Relaxed structures: CsRu2As2

In CsRu2As2, a fraction x of the As atoms was replaced by P. Every composition used one cell of 10 atoms with 4 of these sites, and the atoms and the lattice relaxed.

CsRu2As2 (I4/mmm), relaxed in r2SCAN (our DFT code):
{"group": "I4/mmm", "cell": {"a": 4.087, "c": 14.631}, "sites": [["As", "4e", 0, 0, 0.3379], ["Cs", "2a", 0, 0, 0], ["Ru", "4d", 0, 0.5, 0.25]]}

CsRu2As2 (I4/mmm), relaxed in PBEsol (our DFT code):
{"group": "I4/mmm", "cell": {"a": 4.018, "c": 14.459}, "sites": [["As", "4e", 0, 0, 0.3425], ["Cs", "2a", 0, 0, 0], ["Ru", "4d", 0, 0.5, 0.25]]}

CsRu2As2 (I4/mmm), relaxed in BEEF-vdW (VASP):
{"group": "I4/mmm", "cell": {"a": 4.126, "c": 14.841}, "sites": [["As", "4e", 0, 0, 0.3389], ["Cs", "2a", 0, 0, 0], ["Ru", "4d", 0, 0.5, 0.25]]}

CsRu2As2 (I4/mmm), relaxed in HSE06 (our DFT code):
{"group": "I4/mmm", "cell": {"a": 4.136, "c": 14.345}, "sites": [["As", "4e", 0, 0, 0.3331], ["Cs", "2a", 0, 0, 0], ["Ru", "4d", 0, 0.5, 0.25]]}

Cs2Ru4As3P (Amm2), relaxed in PBEsol (our DFT code):
{"group": "Amm2", "cell": {"a": 5.735, "b": 5.734, "c": 14.091}, "sites": [["As", "2a", 0, 0, 0.34], ["As", "2b", 0.5, 0, 0.1564], ["As", "2b", 0.5, 0, 0.84], ["Cs", "2a", 0, 0, 0.0012], ["Cs", "2b", 0.5, 0, 0.5006], ["P", "2a", 0, 0, 0.6726], ["Ru", "8f", 0.2483, 0.2483, 0.7473]]}

CsRu2AsP (Cmcm), relaxed in PBEsol (our DFT code):
{"group": "Cmcm", "cell": {"a": 5.732, "b": 13.906, "c": 5.749}, "sites": [["As", "4c", 0, 0.4075, 0.25], ["Cs", "4c", 0, 0.251, 0.75], ["P", "4c", 0, 0.0758, 0.25], ["Ru", "8e", 0.2463, 0, 0]]}

CsRu2AsP (Cmcm), relaxed in BEEF-vdW (VASP):
{"group": "Cmcm", "cell": {"a": 5.836, "b": 14.398, "c": 5.848}, "sites": [["As", "4c", 0, 0.4101, 0.25], ["Cs", "4c", 0, 0.2509, 0.75], ["P", "4c", 0, 0.0736, 0.25], ["Ru", "8e", 0.2453, 0, 0]]}

CsRu2AsP (Cmcm), relaxed in HSE06 (our DFT code):
{"group": "Cmcm", "cell": {"a": 5.807, "b": 14.081, "c": 5.822}, "sites": [["As", "4c", 0, 0.4127, 0.25], ["Cs", "4c", 0, 0.2498, 0.75], ["P", "4c", 0, 0.0672, 0.25], ["Ru", "8e", 0.2462, 0, 0]]}

Cs2Ru4AsP3 (Amm2), relaxed in PBEsol (our DFT code):
{"group": "Amm2", "cell": {"a": 5.702, "b": 5.7, "c": 13.843}, "sites": [["As", "2a", 0, 0, 0.3421], ["Cs", "2a", 0, 0, 0.002], ["Cs", "2b", 0.5, 0, 0.501], ["P", "2a", 0, 0, 0.6692], ["P", "2b", 0.5, 0, 0.1688], ["P", "2b", 0.5, 0, 0.8267], ["Ru", "8f", 0.2519, 0.2481, 0.7475]]}

CsRu2P2 (I4/mmm), relaxed in r2SCAN (our DFT code):
{"group": "I4/mmm", "cell": {"a": 4.032, "c": 14.108}, "sites": [["Cs", "2a", 0, 0, 0], ["P", "4e", 0, 0, 0.3284], ["Ru", "4d", 0, 0.5, 0.25]]}

CsRu2P2 (I4/mmm), relaxed in PBEsol (our DFT code):
{"group": "I4/mmm", "cell": {"a": 4.009, "c": 13.747}, "sites": [["Cs", "2a", 0, 0, 0], ["P", "4e", 0, 0, 0.331], ["Ru", "4d", 0, 0.5, 0.25]]}

CsRu2P2 (I4/mmm), relaxed in BEEF-vdW (VASP):
{"group": "I4/mmm", "cell": {"a": 4.069, "c": 14.214}, "sites": [["Cs", "2a", 0, 0, 0], ["P", "4e", 0, 0, 0.3288], ["Ru", "4d", 0, 0.5, 0.25]]}

CsRu2P2 (I4/mmm), relaxed in HSE06 (our DFT code):
{"group": "I4/mmm", "cell": {"a": 4.041, "c": 13.967}, "sites": [["Cs", "2a", 0, 0, 0], ["P", "4e", 0, 0, 0.3255], ["Ru", "4d", 0, 0.5, 0.25]]}
